Relaxed structures: Al7P2As5

Biaxial strain was applied to Al7P2As5 in the (0001) plane. Positive strain is tensile. Indices refer to the conventional cell of the ordered crystal (R3m). On the cubic axes of the simpler crystal in which P and As aren't told apart, (0001) is of the type {111}. The atoms and the rest of the lattice relaxed, so that the only stress is the imposed one.

Al7P2As5 (R3m), -1% biaxial strain in the (0001) plane, relaxed in PBE (VASP):
{"group": "Cm", "cell": {"a": 6.872, "b": 3.968, "c": 23.126, "beta": 95.69}, "sites": [["Al", "2a", 0.0008, 0, 0.0022], ["Al", "2a", 0.0705, 0.5, 0.7115], ["Al", "2a", 0.1431, 0, 0.4295], ["Al", "2a", 0.213, 0.5, 0.1388], ["Al", "2a", 0.2856, 0, 0.8568], ["Al", "2a", 0.3583, 0.5, 0.5749], ["Al", "2a", 0.4281, 0, 0.2842], ["As", "2a", 0.1073, 0, 0.3219], ["As", "2a", 0.2497, 0, 0.7492], ["As", "2a", 0.3223, 0.5, 0.4672], ["As", "2a", 0.3922, 0, 0.1766], ["As", "2a", 0.4648, 0.5, 0.8945], ["P", "2a", 0.0359, 0.5, 0.6078], ["P", "2a", 0.1784, 0.5, 0.0351]]}

Al7P2As5 (R3m), -0.5% biaxial strain in the (0001) plane, relaxed in PBE (VASP):
{"group": "Cm", "cell": {"a": 6.907, "b": 3.988, "c": 23.07, "beta": 95.73}, "sites": [["Al", "2a", 0.0719, 0.5, 0.7157], ["Al", "2a", 0.1417, 0, 0.425], ["Al", "2a", 0.2143, 0.5, 0.143], ["Al", "2a", 0.287, 0, 0.861], ["Al", "2a", 0.3568, 0.5, 0.5704], ["Al", "2a", 0.4295, 0, 0.2884], ["Al", "2a", 0.4991, 0.5, 0.9976], ["As", "2a", 0.0352, 0, 0.1057], ["As", "2a", 0.1078, 0.5, 0.8236], ["As", "2a", 0.1777, 0, 0.533], ["As", "2a", 0.2503, 0.5, 0.2509], ["As", "2a", 0.3928, 0.5, 0.6783], ["P", "2a", 0.3216, 0, 0.965], ["P", "2a", 0.4642, 0, 0.3924]]}

Al7P2As5 (R3m), +0.5% biaxial strain in the (0001) plane, relaxed in PBE (VASP):
{"group": "Cm", "cell": {"a": 6.977, "b": 4.028, "c": 22.959, "beta": 95.82}, "sites": [["Al", "2a", 0.0009, 0, 0.0026], ["Al", "2a", 0.0706, 0.5, 0.7119], ["Al", "2a", 0.1433, 0, 0.4299], ["Al", "2a", 0.2131, 0.5, 0.1393], ["Al", "2a", 0.2858, 0, 0.8573], ["Al", "2a", 0.3584, 0.5, 0.5753], ["Al", "2a", 0.4282, 0, 0.2847], ["As", "2a", 0.1071, 0, 0.3214], ["As", "2a", 0.2496, 0, 0.7488], ["As", "2a", 0.3222, 0.5, 0.4667], ["As", "2a", 0.3921, 0, 0.1761], ["As", "2a", 0.4647, 0.5, 0.894], ["P", "2a", 0.0358, 0.5, 0.6074], ["P", "2a", 0.1783, 0.5, 0.0347]]}

Al7P2As5 (R3m), +1% biaxial strain in the (0001) plane, relaxed in PBE (VASP):
{"group": "R3m", "cell": {"a": 4.048, "c": 68.359}, "sites": [["Al", "3a", 0, 0, 0.1416], ["Al", "3a", 0, 0, 0.2869], ["Al", "3a", 0, 0, 0.4293], ["Al", "3a", 0, 0, 0.5718], ["Al", "3a", 0, 0, 0.7142], ["Al", "3a", 0, 0, 0.8567], ["Al", "3a", 0, 0, 0.9991], ["As", "3a", 0, 0, 0.0354], ["As", "3a", 0, 0, 0.1779], ["As", "3a", 0, 0, 0.608], ["As", "3a", 0, 0, 0.7505], ["As", "3a", 0, 0, 0.893], ["P", "3a", 0, 0, 0.3218], ["P", "3a", 0, 0, 0.4643]]}

Al7P2As5 (R3m), +1% biaxial strain in the (0001) plane, other dimensions held, relaxed in PBE (VASP):
{"group": "Cm", "cell": {"a": 7.011, "b": 4.048, "c": 23.014, "beta": 95.83}, "sites": [["Al", "2a", 0.0717, 0.5, 0.7153], ["Al", "2a", 0.1417, 0, 0.4247], ["Al", "2a", 0.2142, 0.5, 0.1426], ["Al", "2a", 0.2868, 0, 0.8607], ["Al", "2a", 0.3565, 0.5, 0.57], ["Al", "2a", 0.4295, 0, 0.288], ["Al", "2a", 0.4992, 0.5, 0.9973], ["As", "2a", 0.0354, 0, 0.1061], ["As", "2a", 0.108, 0.5, 0.8239], ["As", "2a", 0.1776, 0, 0.5334], ["As", "2a", 0.2506, 0.5, 0.2513], ["As", "2a", 0.3928, 0.5, 0.6787], ["P", "2a", 0.3217, 0, 0.9653], ["P", "2a", 0.4643, 0, 0.3926]]}
